Relaxed structures: ZrPt2S2Se4

Shear strain was applied to ZrPt2S2Se4 between [11-20] and [1-100]. The strain is the decrease of the right angle between them, in hundredths of a radian. Only the atoms relaxed in the strained cells.

ZrPt2S2Se4 (P3m1), relaxed in vdW-DF2 (VASP):
{"group": "P3m1", "cell": {"a": 3.826, "c": 17.609}, "sites": [["Pt", "1a", 0, 0, 0.3444], ["Pt", "1a", 0, 0, 0.6539], ["S", "1b", "1/3", "2/3", 0.0887], ["S", "1b", "1/3", "2/3", 0.4144], ["Se", "1b", "1/3", "2/3", 0.7329], ["Se", "1c", "2/3", "1/3", 0.267], ["Se", "1c", "2/3", "1/3", 0.5755], ["Se", "1c", "2/3", "1/3", 0.9145], ["Zr", "1a", 0, 0, 0.0087]]}

ZrPt2S2Se4 (P3m1), relaxed in r2SCAN+rVV10 (our DFT code):
{"group": "P3m1", "cell": {"a": 3.69, "c": 16.574}, "sites": [["Pt", "1a", 0, 0, 0.3484], ["Pt", "1a", 0, 0, 0.6504], ["S", "1b", "1/3", "2/3", 0.0936], ["S", "1b", "1/3", "2/3", 0.4191], ["Se", "1b", "1/3", "2/3", 0.7305], ["Se", "1c", "2/3", "1/3", 0.2697], ["Se", "1c", "2/3", "1/3", 0.5715], ["Se", "1c", "2/3", "1/3", 0.9091], ["Zr", "1a", 0, 0, 0.0077]]}

ZrPt2S2Se4 (P3m1), relaxed in HSE06+D3(BJ) (our DFT code):
{"group": "P3m1", "cell": {"a": 3.651, "c": 15.593}, "sites": [["Pt", "1a", 0, 0, 0.3504], ["Pt", "1a", 0, 0, 0.649], ["S", "1b", "1/3", "2/3", 0.0988], ["S", "1b", "1/3", "2/3", 0.4244], ["Se", "1b", "1/3", "2/3", 0.7329], ["Se", "1c", "2/3", "1/3", 0.2676], ["Se", "1c", "2/3", "1/3", 0.5663], ["Se", "1c", "2/3", "1/3", 0.9031], ["Zr", "1a", 0, 0, 0.0075]]}

ZrPt2S2Se4 (P3m1), +1.5% shear strain between [11-20] and [1-100], relaxed in r2SCAN+D3(BJ) (our DFT code):
9
Lattice="1.8679 3.2076 0 1.82 -3.18 0 0 0 -16.4966" pbc="T T T"
Se 1.846 1.079 -14.993
Se 1.857 -1.051 -12.054
Pt 0.011 0 -10.729
Se 1.853 1.079 -9.423
S 1.832 -1.051 -6.917
Pt 3.677 0.027 -5.748
Se 1.831 1.078 -4.445
S 1.845 -1.051 -1.549
Zr 1.82 -3.18 -0.128

ZrPt2S2Se4 (P3m1), +1.5% shear strain between [11-20] and [1-100], relaxed in rVV10 (our DFT code):
9
Lattice="1.9023 3.2667 0 1.8535 -3.2386 0 0 0 -16.4492" pbc="T T T"
Se 1.884 1.098 -14.93
Se 1.887 -1.07 -12.074
Pt 0.007 0 -10.717
Se 1.884 1.098 -9.377
S 1.866 -1.07 -6.909
Pt 3.746 0.028 -5.713
Se 1.867 1.098 -4.378
S 1.882 -1.07 -1.561
Zr 0.002 0 -0.137

ZrPt2S2Se4 (P3m1), +1.5% shear strain between [11-20] and [1-100], relaxed in vdW-DF2 (VASP):
9
Lattice="1.9379 3.3279 0 1.8882 -3.2992 0 0 0 -17.6102" pbc="T T T"
Se 1.917 1.122 -16.104
Se 1.925 -1.086 -12.905
Pt 0.011 0.004 -11.514
Se 1.923 1.123 -10.134
S 1.9 -1.097 -7.301
Pt 3.816 0.022 -6.068
Se 1.903 1.112 -4.704
S 1.913 -1.088 -1.56
Zr 3.823 0.031 -0.152

ZrPt2S2Se4 (P3m1), +1.5% shear strain between [11-20] and [1-100], relaxed in r2SCAN+rVV10 (our DFT code):
9
Lattice="1.8689 3.2094 0 1.821 -3.1817 0 0 0 -16.5626" pbc="T T T"
Se 1.847 1.079 -15.056
Se 1.858 -1.051 -12.099
Pt 0.011 0 -10.772
Se 1.854 1.079 -9.465
S 1.833 -1.052 -6.942
Pt 3.679 0.027 -5.771
Se 1.832 1.079 -4.466
S 1.846 -1.051 -1.551
Zr 3.689 0.028 -0.128

ZrPt2S2Se4 (P3m1), +1.5% shear strain between [11-20] and [1-100], relaxed in HSE06+D3(BJ) (our DFT code):
9
Lattice="1.849 3.1752 0 1.8016 -3.1478 0 0 0 -15.592" pbc="T T T"
Se 1.827 1.068 -14.08
Se 1.837 -1.042 -11.426
Pt 0.009 -0.002 -10.118
Se 1.833 1.065 -8.829
S 1.814 -1.038 -6.619
Pt 3.64 0.029 -5.466
Se 1.812 1.069 -4.176
S 1.826 -1.04 -1.539
Zr 0.003 0 -0.115

ZrPt2S2Se4 (P3m1), +3% shear strain between [11-20] and [1-100], relaxed in r2SCAN+D3(BJ) (our DFT code):
9
Lattice="1.8919 3.2215 0 1.796 -3.1662 0 0 0 -16.4966" pbc="T T T"
Se 1.848 1.092 -14.993
Se 1.87 -1.036 -12.053
Pt 0.022 0.001 -10.729
Se 1.862 1.093 -9.422
S 1.82 -1.037 -6.918
Pt 3.667 0.055 -5.748
Se 1.819 1.092 -4.445
S 1.845 -1.038 -1.549
Zr 3.686 0.054 -0.128

ZrPt2S2Se4 (P3m1), +3% shear strain between [11-20] and [1-100], relaxed in rVV10 (our DFT code):
9
Lattice="1.9267 3.2808 0 1.8291 -3.2245 0 0 0 -16.4492" pbc="T T T"
Se 1.888 1.114 -14.93
Se 1.897 -1.056 -12.074
Pt 0.015 0 -10.717
Se 1.891 1.112 -9.377
S 1.855 -1.058 -6.91
Pt 3.737 0.055 -5.713
Se 1.856 1.111 -4.378
S 1.883 -1.055 -1.561
Zr 0.001 0.001 -0.137

ZrPt2S2Se4 (P3m1), +3% shear strain between [11-20] and [1-100], relaxed in vdW-DF2 (VASP):
9
Lattice="1.9628 3.3422 0 1.8634 -3.2848 0 0 0 -17.6102" pbc="T T T"
Se 1.917 1.129 -16.103
Se 1.938 -1.072 -12.905
Pt 0.024 0.004 -11.514
Se 1.935 1.138 -10.133
S 1.89 -1.076 -7.301
Pt 3.809 0.058 -6.068
Se 1.896 1.133 -4.704
S 1.907 -1.08 -1.56
Zr 3.814 0.053 -0.152

ZrPt2S2Se4 (P3m1), +3% shear strain between [11-20] and [1-100], relaxed in r2SCAN+rVV10 (our DFT code):
9
Lattice="1.8929 3.2233 0 1.797 -3.1679 0 0 0 -16.5626" pbc="T T T"
Se 1.849 1.093 -15.056
Se 1.871 -1.037 -12.098
Pt 0.022 0.001 -10.772
Se 1.864 1.094 -9.464
S 1.821 -1.038 -6.943
Pt 3.669 0.055 -5.772
Se 1.82 1.093 -4.467
S 1.846 -1.038 -1.551
Zr 3.688 0.055 -0.128

ZrPt2S2Se4 (P3m1), +3% shear strain between [11-20] and [1-100], relaxed in HSE06+D3(BJ) (our DFT code):
9
Lattice="1.8727 3.1889 0 1.7779 -3.1341 0 0 0 -15.592" pbc="T T T"
Se 1.833 1.081 -14.078
Se 1.847 -1.026 -11.428
Pt 0.017 0.001 -10.118
Se 1.838 1.082 -8.829
S 1.805 -1.027 -6.619
Pt 3.631 0.054 -5.466
Se 1.801 1.081 -4.175
S 1.83 -1.027 -1.539
Zr 0 0 -0.115

ZrPt2S2Se4 (P3m1), +4.5% shear strain between [11-20] and [1-100], relaxed in r2SCAN+D3(BJ) (our DFT code):
9
Lattice="1.9158 3.2353 0 1.7721 -3.1523 0 0 0 -16.4966" pbc="T T T"
Se 1.85 1.105 -14.993
Se 1.883 -1.022 -12.053
Pt 0.033 0.002 -10.728
Se 1.872 1.108 -9.421
S 1.808 -1.024 -6.92
Pt 3.656 0.083 -5.75
Se 1.807 1.106 -4.446
S 1.846 -1.025 -1.549
Zr 3.685 0.082 -0.129

ZrPt2S2Se4 (P3m1), +4.5% shear strain between [11-20] and [1-100], relaxed in rVV10 (our DFT code):
9
Lattice="1.9511 3.2949 0 1.8047 -3.2104 0 0 0 -16.4492" pbc="T T T"
Se 1.893 1.13 -14.929
Se 1.907 -1.042 -12.074
Pt 0.023 0 -10.717
Se 1.897 1.126 -9.376
S 1.843 -1.045 -6.911
Pt 3.728 0.082 -5.713
Se 1.846 1.124 -4.378
S 1.885 -1.04 -1.56
Zr 1.805 -3.208 -0.137

ZrPt2S2Se4 (P3m1), +4.5% shear strain between [11-20] and [1-100], relaxed in vdW-DF2 (VASP):
9
Lattice="1.9876 3.3565 0 1.8385 -3.2705 0 0 0 -17.6102" pbc="T T T"
Se 1.922 1.142 -16.103
Se 1.948 -1.056 -12.905
Pt 0.033 0.006 -11.513
Se 1.944 1.153 -10.132
S 1.877 -1.061 -7.302
Pt 3.801 0.088 -6.068
Se 1.886 1.15 -4.704
S 1.907 -1.069 -1.56
Zr 3.811 0.078 -0.153

ZrPt2S2Se4 (P3m1), +4.5% shear strain between [11-20] and [1-100], relaxed in r2SCAN+rVV10 (our DFT code):
9
Lattice="1.9169 3.2371 0 1.7731 -3.1541 0 0 0 -16.5626" pbc="T T T"
Se 1.852 1.106 -15.056
Se 1.884 -1.022 -12.097
Pt 0.033 0.002 -10.771
Se 1.873 1.109 -9.462
S 1.809 -1.025 -6.945
Pt 3.658 0.082 -5.773
Se 1.807 1.106 -4.467
S 1.847 -1.025 -1.551
Zr 3.687 0.082 -0.128

ZrPt2S2Se4 (P3m1), +4.5% shear strain between [11-20] and [1-100], relaxed in HSE06+D3(BJ) (our DFT code):
9
Lattice="1.8964 3.2026 0 1.7542 -3.1205 0 0 0 -15.592" pbc="T T T"
Se 1.837 1.095 -14.078
Se 1.859 -1.011 -11.428
Pt 0.025 0.002 -10.119
Se 1.845 1.097 -8.829
S 1.794 -1.015 -6.62
Pt 3.622 0.081 -5.466
Se 1.789 1.093 -4.175
S 1.832 -1.013 -1.538
Zr 0 0 -0.115
